Relaxed structures: Ti4IrNi3Si4

One point defect at a time was put into Ti4IrNi3Si4: Ti vacancy (next to 2 Ir, 4 Ni and 5 Si); Ni vacancy (site 1 of 3); Ir-on-Ni antisite (site 3 of 3). The perfect cell has 24 atoms. Its lattice was held, and the atoms relaxed.

Ti4IrNi3Si4 (Pm), relaxed in PBEsol:
{"group": "Pm", "cell": {"a": 6.142, "b": 3.659, "c": 7.042, "beta": 90.15}, "sites": [["Ir", "1a", 0.3557, 0, 0.9381], ["Ni", "1a", 0.8565, 0, 0.559], ["Ni", "1b", 0.1397, 0.5, 0.441], ["Ni", "1b", 0.6499, 0.5, 0.0623], ["Si", "1a", 0.2282, 0, 0.6134], ["Si", "1a", 0.7383, 0, 0.8745], ["Si", "1b", 0.2629, 0.5, 0.1336], ["Si", "1b", 0.768, 0.5, 0.3779], ["Ti", "1a", 0.4802, 0, 0.3196], ["Ti", "1a", 0.9709, 0, 0.1815], ["Ti", "1b", 0.0275, 0.5, 0.822], ["Ti", "1b", 0.5222, 0.5, 0.677]]}

A neutral Ti vacancy (next to 2 Ir, 4 Ni and 5 Si) in Ti4IrNi3Si4 (Pm), 24-atom cell, relaxed in r2SCAN:
23
Lattice="-6.1783 3.6746 -0.0076 6.1783 3.6746 0.0076 -0.0085 -3.6746 -7.0597" pbc="T T T"
Ni 2.12 -1.837 -6.637
Ni 2.169 1.837 -6.59
Si -1.65 -1.837 -6.238
Si -1.656 1.837 -6.117
Ti 0.155 0.043 -5.783
Ti 0.155 3.632 -5.783
Ti -2.954 -0.019 -4.777
Ti 3.225 0.019 -4.77
Si -4.744 1.837 -4.42
Si 1.411 1.837 -4.359
Ni -0.891 1.837 -3.972
Ni 5.295 1.837 -3.983
Ni 0.909 -0.044 -3.124
Ni 0.909 3.719 -3.124
Si -1.323 0.045 -2.667
Si -1.323 3.63 -2.667
Ti 2.999 1.837 -2.287
Ti -3.2 1.837 -2.235
Ti -0.159 5.512 -1.243
Si 1.553 3.619 -0.903
Si -4.625 3.731 -0.911
Ir -2.243 3.699 -0.438
Ir 3.935 3.65 -0.431

A neutral Ti vacancy (next to 2 Ir, 4 Ni and 5 Si) in Ti4IrNi3Si4 (Pm), 24-atom cell, relaxed in PBEsol:
23
Lattice="-6.142 3.6587 -0.0083 6.142 3.6587 0.0083 -0.0093 -3.6587 -7.0423" pbc="T T T"
Ni 2.112 -1.829 -6.619
Ni 2.152 1.829 -6.586
Si -1.621 -1.829 -6.216
Si -1.643 1.829 -6.095
Ti 0.153 0.039 -5.765
Ti 0.153 3.62 -5.765
Ti -2.928 -0.025 -4.767
Ti 3.214 0.025 -4.758
Si -4.707 1.829 -4.412
Si 1.41 1.829 -4.358
Ni -0.884 1.829 -3.957
Ni 5.264 1.829 -3.961
Ni 0.908 -0.042 -3.123
Ni 0.908 3.701 -3.123
Si -1.319 0.047 -2.657
Si -1.319 3.611 -2.657
Ti 2.978 1.829 -2.283
Ti -3.193 1.829 -2.227
Ti -0.166 5.488 -1.239
Si 1.525 3.595 -0.906
Si -4.617 3.722 -0.914
Ir 3.909 3.636 -0.429
Ir -2.233 3.682 -0.438

A neutral Ni vacancy (site 1 of 3) in Ti4IrNi3Si4 (Pm), 24-atom cell, relaxed in r2SCAN:
23
Lattice="-6.1783 3.6746 -0.0076 6.1783 3.6746 0.0076 -0.0085 -3.6746 -7.0597" pbc="T T T"
Ni 2.147 -1.837 -6.613
Ni 2.159 1.837 -6.601
Si -1.639 -1.837 -6.172
Si -1.633 1.837 -6.029
Ti 0.159 0.001 -5.751
Ti 0.159 3.674 -5.751
Ti -3.016 -0.061 -4.835
Ti 3.162 0.061 -4.827
Si -4.719 1.837 -4.385
Si 1.32 1.837 -4.317
Ni 5.306 1.837 -3.955
Ni 0.909 -0.039 -3.092
Ni 0.909 3.713 -3.092
Si -1.368 0.099 -2.816
Si -1.368 3.576 -2.816
Ti -3.189 1.837 -2.253
Ti 2.981 1.837 -2.262
Ti -0.154 1.837 -1.276
Ti -0.209 5.512 -1.274
Si -4.559 3.661 -0.873
Si 1.619 3.688 -0.866
Ir 3.983 3.642 -0.453
Ir -2.195 3.707 -0.46

A neutral Ni vacancy (site 1 of 3) in Ti4IrNi3Si4 (Pm), 24-atom cell, relaxed in PBEsol:
23
Lattice="-6.142 3.6587 -0.0083 6.142 3.6587 0.0083 -0.0093 -3.6587 -7.0423" pbc="T T T"
Ni 2.142 -1.829 -6.596
Ni 2.133 1.829 -6.593
Si -1.633 -1.829 -6.161
Si -1.608 1.829 -5.949
Ti 0.16 -0.017 -5.743
Ti 0.16 3.675 -5.743
Ti -3.004 -0.077 -4.825
Ti 3.138 0.077 -4.817
Si -4.683 1.829 -4.378
Si 1.28 1.829 -4.314
Ni 5.271 1.829 -3.94
Ni 0.912 -0.043 -3.085
Ni 0.912 3.702 -3.085
Si -1.357 0.119 -2.827
Si -1.357 3.54 -2.827
Ti 2.96 1.829 -2.273
Ti -3.174 1.829 -2.238
Ti -0.155 1.829 -1.261
Ti -0.223 5.488 -1.26
Si -4.534 3.649 -0.878
Si 1.608 3.668 -0.869
Ir -2.169 3.709 -0.458
Ir 3.973 3.608 -0.45

A neutral Ir-on-Ni antisite (site 3 of 3) in Ti4IrNi3Si4 (Pm), 24-atom cell, relaxed in r2SCAN:
24
Lattice="-6.1783 3.6746 -0.0076 6.1783 3.6746 0.0076 -0.0085 -3.6746 -7.0597" pbc="T T T"
Ir 2.109 -1.837 -6.594
Ni 2.172 1.837 -6.604
Si -1.671 -1.837 -6.101
Si -1.617 1.837 -6.133
Ti 0.171 0.013 -5.783
Ti 0.171 3.661 -5.783
Ti -2.989 0.021 -4.79
Ti 3.189 -0.021 -4.782
Si 1.43 1.837 -4.387
Si -4.797 1.837 -4.319
Ni -0.869 1.837 -3.957
Ni 5.292 1.837 -3.944
Ni 0.877 0.017 -3.108
Ni 0.877 3.657 -3.108
Si -1.403 -0.004 -2.74
Si -1.403 3.679 -2.74
Ti -3.192 1.837 -2.293
Ti 2.96 1.837 -2.272
Ti -0.169 1.837 -1.281
Ti -0.168 5.512 -1.261
Si -4.55 3.619 -0.92
Si 1.628 3.73 -0.912
Ir -2.165 3.654 -0.457
Ir 4.013 3.695 -0.449

A neutral Ir-on-Ni antisite (site 3 of 3) in Ti4IrNi3Si4 (Pm), 24-atom cell, relaxed in PBEsol:
24
Lattice="-6.142 3.6587 -0.0083 6.142 3.6587 0.0083 -0.0093 -3.6587 -7.0423" pbc="T T T"
Ir 2.101 -1.829 -6.584
Ni 2.154 1.829 -6.594
Si -1.656 -1.829 -6.081
Si -1.597 1.829 -6.108
Ti 0.172 0.007 -5.771
Ti 0.172 3.652 -5.771
Ti -2.966 0.021 -4.781
Ti 3.176 -0.021 -4.772
Si 1.425 1.829 -4.383
Si -4.763 1.829 -4.311
Ni -0.864 1.829 -3.942
Ni 5.259 1.829 -3.928
Ni 0.875 0.019 -3.105
Ni 0.875 3.64 -3.105
Si -1.399 -0.003 -2.73
Si -1.399 3.661 -2.73
Ti -3.177 1.829 -2.284
Ti 2.935 1.829 -2.267
Ti -0.171 1.829 -1.267
Ti -0.177 5.488 -1.259
Si -4.532 3.603 -0.925
Si 1.61 3.714 -0.916
Ir -2.153 3.641 -0.451
Ir 3.989 3.677 -0.443
